Crystal record: AlSbP2F2 (P2/m)

This crystal was built from AlNbP2Cl2 (P2/m; itself made from SnSe2 by substitution) by replacing Nb by Sb, then replacing Cl by F.

Quantum ESPRESSO relaxed the cell in PBEsol, with GBRV 1.5 ultrasoft PBEsol pseudopotentials, cutoffs of 45 Ry for the orbitals and 360 Ry for the density, and Gaussian smearing of 0.1 eV. A copy was also relaxed with the machine-learned potential PET-MAD-S 1.6.

Computing times, on virtual CPUs of a shared server
Method | k-points | One run
PBEsol (Quantum ESPRESSO) | 9×10×6 | 1.7 min on 8 CPUs
PET-MAD-S 1.6 | n/a | under 1 s on 1 CPU
One run is the wall time to compute the 6-atom cell from scratch, at fixed geometry with those k-points, plus any analysis of its bands, orbitals and charges, which differs between methods.

The cell's proportions changed by 34% as it relaxed. A machine-learned potential finds that this structure, once disturbed, distorts and gains at least 115 meV per atom. The density of states is a broadened average over interpolated bands, and can be 20% or more from the value at the Fermi level itself. The formation energy's elemental references include orthorhombic P.

The crystal is monoclinic, P2/m (No. 10), with a = 5.018 Å, b = 4.116 Å, c = 5.614 Å, β = 104.5°. Its sites are Al 1f (0, 1/2, 1/2); P 2m (0.283, 0, 0.482); F 2n (0.141, 1/2, 0.842); Sb 1a (0, 0, 0).

At 0 K, PET-MAD-S 1.6 finds it unstable, with imaginary vibration at the zone centre (down to 105i cm⁻¹).

Property | PBEsol | PET-MAD-S 1.6
Formation energy (eV/atom) | −1.027 | −1.090
Volume per atom (Å³) | 18.71 | 19.17
Bulk modulus (GPa) | n/a | 56
Density of states at E_F (states/eV per atom) | 0.27 | n/a

It has no band gap in PBEsol, and the states at the Fermi level are mainly Sb p and P p.